Relaxed structures: Sn4S7Se

In Sn4S7Se, one Sn atom in 8 (next to 6 S) was replaced by Ga or Sb. All runs used one cell of 24 atoms, in which the atoms and the lattice relaxed.

Ga substituting for Sn (next to 6 S) in Sn4S7Se (R3m), 1 in 8, spin-polarized, relaxed in PBE (GPAW):
{"group": "R3m", "cell": {"a": 7.55, "c": 35.409}, "sites": [["Ga", "3a", 0, 0, 0.6879], ["S", "3a", 0, 0, 0.314], ["S", "3a", 0, 0, 0.8119], ["S", "9b", 0.0135, 0.5068, 0.8114], ["S", "9b", 0.0186, 0.5093, 0.3141], ["S", "9b", 0.173, 0.346, 0.8975], ["S", "9b", 0.1752, 0.3505, 0.3948], ["Se", "3a", 0, 0, 0.0577], ["Se", "3a", 0, 0, 0.5598], ["Sn", "3a", 0, 0, 0.1878], ["Sn", "9b", 0.0023, 0.5012, 0.9397], ["Sn", "9b", 0.0071, 0.5036, 0.436]]}

Sb substituting for Sn (next to 6 S) in Sn4S7Se (R3m), 1 in 8, spin-polarized, relaxed in PBE (GPAW):
{"group": "R3m", "cell": {"a": 7.519, "c": 36.602}, "sites": [["S", "3a", 0, 0, 0.3108], ["S", "3a", 0, 0, 0.8112], ["S", "9b", 0.006, 0.503, 0.311], ["S", "9b", 0.0117, 0.5059, 0.8122], ["S", "9b", 0.1693, 0.3386, 0.3981], ["S", "9b", 0.1721, 0.3442, 0.8969], ["Sb", "3a", 0, 0, 0.6879], ["Se", "3a", 0, 0, 0.0605], ["Se", "3a", 0, 0, 0.5601], ["Sn", "3a", 0, 0, 0.188], ["Sn", "9b", 0.0013, 0.5007, 0.4382], ["Sn", "9b", 0.0023, 0.5011, 0.9374]]}
